Computed properties of Sr2MnVO6 (Fm-3m)

This crystal was modelled from Sr2InTaO6 (Fm-3m) by replacing Ta by V, then replacing In by Mn.

The geometry is from PBEsol (VASP, 520 eV cutoff) under symmetry constraints. Values from the machine-learned potential CHGNet 0.3.0 follow a separate relaxation.

Computing times, on virtual CPUs of a shared server
Method | k-points | One run
PBEsol (VASP) | 7×7×7 | 3.4 min on 1 CPU
TPSS (VASP) | 7×7×7 | 7.9 min on 1 CPU
CHGNet 0.3.0 | n/a | under 1 s on 1 CPU
One run is the wall time to compute the 10-atom cell from scratch, at fixed geometry with those k-points, plus any analysis of its bands, orbitals and charges, which differs between methods.

A machine-learned potential finds that this structure, once disturbed, distorts and gains at least 22 meV per atom. PBEsol often misses the gap of magnetic compounds like this one. Bulk Sr2MnVO6 was computed with parallel spins. At its relaxed geometry under PBEsol, one antiparallel start ends about 95 meV per magnetic atom higher, and no other order was tried.

Property | Method and value
Volume per atom (Å³) | CHGNet 0.3.0 gives 11.88

At 0 K, CHGNet 0.3.0 finds it unstable, with imaginary vibration at the zone centre (down to 122i cm⁻¹).

The crystal is cubic (Fm-3m). Its primitive cell in fractional coordinates:
a, b, c = 5.362, 5.362, 5.362 Å; α, β, γ = 60°, 60°, 60°
O 0.7501 0.7501 0.2499
O 0.2499 0.7501 0.2499
O 0.7501 0.2499 0.2499
O 0.2499 0.2499 0.7501
O 0.7501 0.2499 0.7501
O 0.2499 0.7501 0.7501
Sr 0.75 0.75 0.75
Sr 0.25 0.25 0.25
Mn 0 0 0
V 0.5 0.5 0.5